Relaxed structures: Rh2CuPb

In Rh2CuPb, every Pb atom was replaced by Si, V or Ga. Each began in the structure of Rh2CuPb, and the atoms and the lattice relaxed within its symmetry.

Rh2CuPb (Fm-3m), relaxed in LDA+SOC (our DFT code):
{"group": "Fm-3m", "cell": {"a": 6.169}, "sites": [["Cu", "4a", 0, 0, 0], ["Pb", "4b", 0, 0, 0.5], ["Rh", "8c", 0.25, 0.25, 0.25]]}

Rh2CuPb (Fm-3m), relaxed in r2SCAN-L (VASP):
{"group": "Fm-3m", "cell": {"a": 6.31}, "sites": [["Cu", "4a", 0, 0, 0], ["Pb", "4b", 0, 0, 0.5], ["Rh", "8c", 0.25, 0.25, 0.25]]}

Rh2CuPb (Fm-3m), relaxed in r2SCAN+SOC (our DFT code):
{"group": "Fm-3m", "cell": {"a": 6.256}, "sites": [["Cu", "4a", 0, 0, 0], ["Pb", "4b", 0, 0, 0.5], ["Rh", "8c", 0.25, 0.25, 0.25]]}

Rh2CuSi (Fm-3m), relaxed in r2SCAN-L (VASP):
{"group": "Fm-3m", "cell": {"a": 5.881}, "sites": [["Cu", "4a", 0, 0, 0], ["Rh", "8c", 0.25, 0.25, 0.25], ["Si", "4b", 0, 0, 0.5]]}

Rh2CuSi (Fm-3m), relaxed in r2SCAN+SOC (our DFT code):
{"group": "Fm-3m", "cell": {"a": 5.84}, "sites": [["Cu", "4a", 0, 0, 0], ["Rh", "8c", 0.25, 0.25, 0.25], ["Si", "4b", 0, 0, 0.5]]}

Rh2CuV (Fm-3m), unstable to distortion according to a learned potential, relaxed in r2SCAN (our DFT code):
{"group": "Fm-3m", "cell": {"a": 5.918}, "sites": [["Cu", "4a", 0, 0, 0], ["Rh", "8c", 0.25, 0.25, 0.25], ["V", "4b", 0, 0, 0.5]]}

Rh2CuV (Fm-3m), unstable to distortion according to a learned potential, relaxed in PBEsol (VASP):
{"group": "Fm-3m", "cell": {"a": 5.894}, "sites": [["Cu", "4a", 0, 0, 0], ["Rh", "8c", 0.25, 0.25, 0.25], ["V", "4b", 0, 0, 0.5]]}

Rh2CuV (Fm-3m), unstable to distortion according to a learned potential, relaxed in r2SCAN-L (VASP):
{"group": "Fm-3m", "cell": {"a": 5.958}, "sites": [["Cu", "4a", 0, 0, 0], ["Rh", "8c", 0.25, 0.25, 0.25], ["V", "4b", 0, 0, 0.5]]}

Rh2CuV (Fm-3m), unstable to distortion according to a learned potential, relaxed in r2SCAN+SOC (our DFT code):
{"group": "Fm-3m", "cell": {"a": 5.918}, "sites": [["Cu", "4a", 0, 0, 0], ["Rh", "8c", 0.25, 0.25, 0.25], ["V", "4b", 0, 0, 0.5]]}

Rh2CuV (Fm-3m), unstable to distortion according to a learned potential, relaxed in HSE06 (our DFT code):
{"group": "Fm-3m", "cell": {"a": 5.901}, "sites": [["Cu", "4a", 0, 0, 0], ["Rh", "8c", 0.25, 0.25, 0.25], ["V", "4b", 0, 0, 0.5]]}

Rh2CuGa (Fm-3m), relaxed in LDA+SOC (our DFT code):
{"group": "Fm-3m", "cell": {"a": 5.861}, "sites": [["Cu", "4a", 0, 0, 0], ["Ga", "4b", 0, 0, 0.5], ["Rh", "8c", 0.25, 0.25, 0.25]]}

Rh2CuGa (Fm-3m), relaxed in r2SCAN-L (VASP):
{"group": "Fm-3m", "cell": {"a": 5.978}, "sites": [["Cu", "4a", 0, 0, 0], ["Ga", "4b", 0, 0, 0.5], ["Rh", "8c", 0.25, 0.25, 0.25]]}

Rh2CuGa (Fm-3m), relaxed in r2SCAN+SOC (our DFT code):
{"group": "Fm-3m", "cell": {"a": 5.936}, "sites": [["Cu", "4a", 0, 0, 0], ["Ga", "4b", 0, 0, 0.5], ["Rh", "8c", 0.25, 0.25, 0.25]]}

Rh2CuGa (Fm-3m), relaxed in HSE06 (our DFT code):
{"group": "Fm-3m", "cell": {"a": 5.938}, "sites": [["Cu", "4a", 0, 0, 0], ["Ga", "4b", 0, 0, 0.5], ["Rh", "8c", 0.25, 0.25, 0.25]]}

Rh2CuV (Fm-3m), held on the lattice of Rh2CuPb, relaxed in r2SCAN (our DFT code):
{"group": "Fm-3m", "cell": {"a": 6.26}, "sites": [["Cu", "4a", 0, 0, 0], ["Rh", "8c", 0.25, 0.25, 0.25], ["V", "4b", 0, 0, 0.5]]}

Rh2CuV (Fm-3m), held on the lattice of Rh2CuPb, relaxed in PBEsol (VASP):
{"group": "Fm-3m", "cell": {"a": 6.23}, "sites": [["Cu", "4a", 0, 0, 0], ["Rh", "8c", 0.25, 0.25, 0.25], ["V", "4b", 0, 0, 0.5]]}

Rh2CuV (Fm-3m), held on the lattice of Rh2CuPb, relaxed in r2SCAN-L (VASP):
{"group": "Fm-3m", "cell": {"a": 6.31}, "sites": [["Cu", "4a", 0, 0, 0], ["Rh", "8c", 0.25, 0.25, 0.25], ["V", "4b", 0, 0, 0.5]]}

Rh2CuV (Fm-3m), held on the lattice of Rh2CuPb, relaxed in r2SCAN+SOC (our DFT code):
{"group": "Fm-3m", "cell": {"a": 6.256}, "sites": [["Cu", "4a", 0, 0, 0], ["Rh", "8c", 0.25, 0.25, 0.25], ["V", "4b", 0, 0, 0.5]]}

Rh2CuV (Fm-3m), held on the lattice of Rh2CuPb, relaxed in HSE06 (our DFT code):
{"group": "Fm-3m", "cell": {"a": 6.247}, "sites": [["Cu", "4a", 0, 0, 0], ["Rh", "8c", 0.25, 0.25, 0.25], ["V", "4b", 0, 0, 0.5]]}
